Crystal record: Al3NiPt4 (I4/mmm)

Al3NiPt4 was derived from NiPt (P4/mmm) by replacing 75% of the Ni by Al in an ordered pattern.

How was it computed?
The geometry is from r2SCAN (our DFT code, 500 eV cutoff) under symmetry constraints. Values from the hybrid HSE06 (our DFT code), PBEsol (our DFT code) and the machine-learned potential PET-OMat-S follow a separate relaxation.

Computing times, on virtual CPUs of a shared AMD EPYC server
Method | k-points | One run
r2SCAN (our DFT code) | 9×9×9 | 54 s on 1 CPU
PBEsol (our DFT code) | 9×9×9 | 36 s on 1 CPU
LAK (VASP) | 9×9×9 | not given
HSE06 (our DFT code) | 7×7×7 | 36 s on 6 CPUs
HSEsol (our DFT code) | 7×7×7 | 39 s on 6 CPUs
PET-OMat-S | n/a | 1 s on 1 CPU
PBEsol+DMFT (w2dynamics) | 10×10×10 | not given
One run is the wall time to compute the 8-atom cell from scratch, at fixed geometry with those k-points, plus any analysis of its bands, orbitals and charges, which differs between methods. DMFT's k-points and times are for primitive cells, which can have fewer atoms, and one run covers its bands and all the iterations of its loop.

The properties listed below are for a state with no moment on Ni. HSE06 tends to make a metal's bands too wide and its moments too large, so a GGA is often nearer to measurement. The density of states is a broadened average over interpolated bands, and can be 20% or more from the value at the Fermi level itself.

Where are the atoms?
The crystal is tetragonal (I4/mmm). Its primitive cell in POSCAR format:
Al3NiPt4
1.0
2.8065 2.8065 3.5279
-2.8065 2.8065 -3.5279
-2.8065 2.8065 3.5279
Al Ni Pt
3 1 4
Direct
0 0 0
0 0.5 0.5
0.5 0 0.5
0.5 0.5 0
0.5 0 0
0.5 0.5 0.5
0 0 0.5
0 0.5 0

What does the calculation predict?
Property | r2SCAN | HSE06 | PBEsol | PET-OMat-S
Formation energy (eV/atom) | −0.872 | −0.975 | −0.837 | −0.843
Volume per atom (Å³) | 13.89 | 13.84 | 13.78 | 14.17
Bulk modulus (GPa) | n/a | 218 | 221 | 198
Density of states within 0.4 eV of E_F (states/eV per atom) | 0.40 | 0.30 | 0.42 | n/a
Shear modulus (GPa) | n/a | 85 | 86 | 83
Debye temperature from elasticity (K) | n/a | 345 | 346 | 342

It has no band gap in r2SCAN, and the states at the Fermi level are mainly Pt d, Ni d and Al p. It has none in HSE06 or HSEsol either. The force field EAM disagrees on the shear modulus, giving 61 GPa. Dynamical mean-field theory (PBEsol+DMFT in w2dynamics; U = 8.5 eV and J = 0.93 eV on Ni d) describes the paramagnet at 600 K. Such results depend on U and J. The paramagnet is a Fermi liquid. It has a mass enhancement of 1.3 and no large unscreened d moment.

What is known of its stability?
At 0 K, r2SCAN finds it unstable, with imaginary vibration at the zone centre (down to 50i cm⁻¹).